Crystal record: ZnHfS3 (R-3c)

ZnHfS3 was derived from ZnTiO3 (R3c) by replacing Ti by Hf, then replacing O by S.

Structure relaxed by r2SCAN in our DFT code. Relaxed separately: the hybrid HSE06 (our DFT code).

Computing times, on virtual CPUs of a shared AMD EPYC server
Method | k-points | One run
r2SCAN (our DFT code) | 6×6×6 | 47 s on 1 CPU
r2SCAN+D3(BJ)-ATM (our DFT code) | 6×6×6 | 42 s on 1 CPU
RS-DDH (our DFT code) | 4×4×4 | 90 s on 2 CPUs
HSE06 (our DFT code) | 3×3×3 | 44 s on 1 CPU
HSE06 (VASP) | 4×4×4 | not given
One run is the wall time to compute the 10-atom cell from scratch, at fixed geometry with those k-points, plus any analysis of its bands, orbitals and charges, which differs between methods. One run of RS-DDH (our DFT code) leaves out the run for its permittivity. Semilocal runs correct the energies, forces and stresses of HSE06 (our DFT code) for a coarse k-mesh, and a single run's time leaves them out.

The formation energy's elemental references include the S8 molecule. A static permittivity above about 25 can be sensitive to the pseudopotential for Hf. Programs then differ by 10 to 40%, and two that agree can share an error. The HSE06 k-mesh is coarse, which can put its gap about 0.05 eV off.

The crystal is trigonal (R-3c). Its primitive cell in JSON:
{"lattice_angstrom": [[-1.8488, -5.8759, -3.2023], [3.6977, -5.8759, 0.0], [-1.8488, -5.8759, 3.2023]], "species": ["S", "S", "S", "S", "S", "S", "Hf", "Hf", "Zn", "Zn"], "fractional": [[0.0356, 0.3891, 0.682], [0.3891, 0.682, 0.0356], [0.682, 0.0356, 0.3891], [0.182, 0.8891, 0.5356], [0.5356, 0.182, 0.8891], [0.8891, 0.5356, 0.182], [0.7856, 0.7856, 0.7856], [0.2856, 0.2856, 0.2856], [0.0356, 0.0356, 0.0356], [0.5356, 0.5356, 0.5356]]}

At 0 K, r2SCAN finds no imaginary vibration at the zone centre, though local-orbital LDA in the program SIESTA finds it unstable, with imaginary vibration at the zone centre (down to 55i cm⁻¹).

Band gap (eV): r2SCAN gives 1.37, HSE06 gives 1.93
Formation energy (eV/atom): r2SCAN gives −1.331, HSE06 gives −1.264
Volume per atom (Å³): r2SCAN gives 20.87, HSE06 gives 20.98
Mean static permittivity: r2SCAN gives 34.2

In r2SCAN the gap is indirect; the valence edge is mainly S p; the conduction edge is mainly Hf d. Local-orbital LDA in the program SIESTA disagrees on the band gap, giving 0.56 eV. PBEsol in our DFT code disagrees on the band gap, giving 0.87 eV.